CaCrOF4 (Fdd2)

The starting structure is that of BaVOF4 (Fdd2), with V replaced by Cr, and Ba replaced by Ca.

Method
VASP relaxed the atoms and the lattice in PBE+U, with PBE PAW potentials (O, F, Ca_pv, Cr_pv), a 520 eV cutoff, Gaussian smearing of 0.05 eV, U = 3.7 eV on Cr d and 4×4×4 k-points along the computed cell's own vectors. r2SCAN was run once at that geometry, with no U, from the same starting spins. Its potential for Cr has the 3p shell in the core. The spins are collinear and spin–orbit coupling is left out, so no moment has an orbital part. An atom's moment is the part within a sphere round it, so the atoms' moments needn't add up to the cell's. In a test, such moments on V to Ni lay typically 0.2 to 0.4 μB from measured ordered moments. In a test, a search of spin orders like the one below ended with antiparallel spins for three in four known antiferromagnets, and with parallel ones for seven in eight ferromagnets.

Computing times, on virtual CPUs of a shared Intel Xeon server
Method | k-points | Work | Runs | Total CPU time
PBE+U (VASP) | 4×4×4 | 1 cell of 28 atoms, relaxed | 9 | 12 h
r2SCAN (VASP) | 4×4×4 | 1 cell of 28 atoms, fixed geometry | 1 | 3.4 h
A total includes any relaxation, mostly from another method's geometry, and further runs for band edges, spin states, other properties or references, whose cells and meshes can differ.

The atoms moved far, or the cell changed much in shape, as it relaxed. So its bonds may not be those of the starting structure. The PBE+U formation energy is against the pure elements, each relaxed by the same method but with no U on Cr. It includes the fitted corrections of Wang et al. (2021) that the Materials Project uses: −0.687 eV for each O, −0.462 eV for each F and −1.999 eV for each Cr. In a test on known compounds, such values lay typically 0.05 eV per atom from measured enthalpies, and over 0.18 in one case of ten. It doesn't show whether the crystal is stable against other compounds.

Results
Net spin moment of the 28-atom cell: PBE+U gives 8.00 μB, r2SCAN gives 8.00 μB
Formation energy: PBE+U gives −3.145 eV/atom
Volume: PBE+U gives 14.82 Å³ per atom

In PBE+U the state given has parallel spins, and a gap at the computed k-points. Its spins started with sizes of 4 μB on Cr. The crystal was first relaxed from a start with parallel spins, and two other patterns of signs were then tried at that geometry. The first state is the one given. The nearest other had antiparallel spins that cancel, and lay within 1 meV per atom of Cr of it, above or below. So small a difference leaves the true order open. The relaxation kept the symmetry of the atoms and their starting spins. Any distortions of under 0.02 Å were then averaged out.

Structure
The crystal is orthorhombic, Fdd2 (No. 43), with a = 9.892 Å, b = 25.222 Å, c = 6.653 Å. These and the sites are of the conventional cell, and the computed one has 28 atoms.

Element | Site | Position | Spin moment in PBE+U (μB) | Spin moment in r2SCAN (μB)
O | 16b | 0.0862, 0.0431, 0.4414 | −0.17 | −0.16
F | 16b | 0.0495, 0.2373, 0.3681 | 0.00 | 0.01
F | 16b | 0.1640, 0.1449, 0.4011 | 0.00 | 0.01
F | 16b | 0.0886, 0.1786, 0.0293 | −0.01 | 0.00
F | 16b | 0.0763, 0.3493, 0.0141 | −0.01 | 0.00
Ca | 16b | 0.0996, 0.1988, 0.6973 | 0.01 | 0.02
Cr | 16b | 0.2281, 0.0771, 0.5031 | 2.16 | 2.09